Relaxed structures: RuPtNi2Al4

In RuPtNi2Al4, one Pt atom in 4 was replaced by Cu or Ag. All runs used one cell of 32 atoms, in which the atoms and the lattice relaxed.

Cu substituting for Pt in RuPtNi2Al4 (P4/mmm), 1 in 4, relaxed in r2SCAN:
{"group": "I4/mmm", "cell": {"a": 8.312, "c": 11.699}, "sites": [["Al", "16n", 0, 0.2455, 0.3686], ["Al", "16n", 0, 0.2511, 0.1315], ["Cu", "2b", 0, 0, 0.5], ["Ni", "4d", 0, 0.5, 0.25], ["Ni", "4e", 0, 0, 0.2444], ["Ni", "8f", 0.25, 0.25, 0.25], ["Pt", "2a", 0, 0, 0], ["Pt", "4c", 0, 0.5, 0], ["Ru", "8h", 0.2481, 0.2481, 0.5]]}

Cu substituting for Pt in RuPtNi2Al4 (P4/mmm), 1 in 4, relaxed in PBEsol:
{"group": "I4/mmm", "cell": {"a": 8.292, "c": 11.715}, "sites": [["Al", "16n", 0, 0.2455, 0.3685], ["Al", "16n", 0, 0.2512, 0.1314], ["Cu", "2b", 0, 0, 0.5], ["Ni", "4d", 0, 0.5, 0.25], ["Ni", "4e", 0, 0, 0.2439], ["Ni", "8f", 0.25, 0.25, 0.25], ["Pt", "2a", 0, 0, 0], ["Pt", "4c", 0, 0.5, 0], ["Ru", "8h", 0.248, 0.248, 0.5]]}

Ag substituting for Pt in RuPtNi2Al4 (P4/mmm), 1 in 4, relaxed in r2SCAN:
{"group": "I4/mmm", "cell": {"a": 8.339, "c": 11.773}, "sites": [["Ag", "2b", 0, 0, 0.5], ["Al", "16n", 0, 0.2502, 0.1309], ["Al", "16n", 0, 0.2525, 0.3655], ["Ni", "4d", 0, 0.5, 0.25], ["Ni", "4e", 0, 0, 0.2457], ["Ni", "8f", 0.25, 0.25, 0.25], ["Pt", "2a", 0, 0, 0], ["Pt", "4c", 0, 0.5, 0], ["Ru", "8h", 0.2485, 0.2485, 0.5]]}

Ag substituting for Pt in RuPtNi2Al4 (P4/mmm), 1 in 4, relaxed in PBEsol:
{"group": "I4/mmm", "cell": {"a": 8.317, "c": 11.788}, "sites": [["Ag", "2a", 0, 0, 0], ["Al", "16n", 0, 0.2503, 0.3691], ["Al", "16n", 0, 0.2522, 0.1344], ["Ni", "4d", 0, 0.5, 0.25], ["Ni", "4e", 0, 0, 0.2546], ["Ni", "8f", 0.25, 0.25, 0.25], ["Pt", "2b", 0, 0, 0.5], ["Pt", "4c", 0, 0.5, 0], ["Ru", "8h", 0.2484, 0.2484, 0]]}
